Relaxed structures: Si2CGe

In Si2CGe, one Si atom in 18 (3-fold site) was replaced by P or Ga. All runs used one cell of 36 atoms, in which the atoms and the lattice relaxed.

Ga substituting for Si (3-fold site) in Si2CGe (P3m1), 1 in 18, relaxed in r2SCAN (VASP):
{"group": "R3m", "cell": {"a": 10.352, "c": 17.761}, "sites": [["C", "9b", 0.2139, 0.4277, 0.7669], ["C", "9b", 0.2216, 0.4433, 0.098], ["C", "9b", 0.2217, 0.4435, 0.4304], ["Ga", "3a", 0, 0, 0.068], ["Ge", "3a", 0, 0, 0.2647], ["Ge", "3a", 0, 0, 0.5994], ["Ge", "3a", 0, 0, 0.9319], ["Ge", "18c", 0.0015, 0.3334, 0.6009], ["Si", "3a", 0, 0, 0.3999], ["Si", "3a", 0, 0, 0.7336], ["Si", "9b", 0.2203, 0.4406, 0.8733], ["Si", "9b", 0.2213, 0.1107, 0.8716], ["Si", "9b", 0.2217, 0.4434, 0.206], ["Si", "18c", 0.0018, 0.3304, 0.7347]]}

Ga substituting for Si (3-fold site) in Si2CGe (P3m1), 1 in 18, relaxed in PBEsol (VASP):
{"group": "R3m", "cell": {"a": 10.267, "c": 17.844}, "sites": [["C", "9b", 0.2144, 0.4289, 0.7664], ["C", "9b", 0.2217, 0.4433, 0.0972], ["C", "9b", 0.2218, 0.4435, 0.4298], ["Ga", "3a", 0, 0, 0.0693], ["Ge", "3a", 0, 0, 0.2664], ["Ge", "3a", 0, 0, 0.6006], ["Ge", "3a", 0, 0, 0.9331], ["Ge", "18c", 0.0004, 0.3352, 0.2687], ["Si", "3a", 0, 0, 0.4008], ["Si", "3a", 0, 0, 0.7343], ["Si", "9b", 0.2203, 0.4407, 0.8723], ["Si", "9b", 0.2216, 0.1108, 0.8701], ["Si", "9b", 0.2218, 0.4437, 0.2043], ["Si", "18c", 0.0012, 0.3307, 0.7354]]}
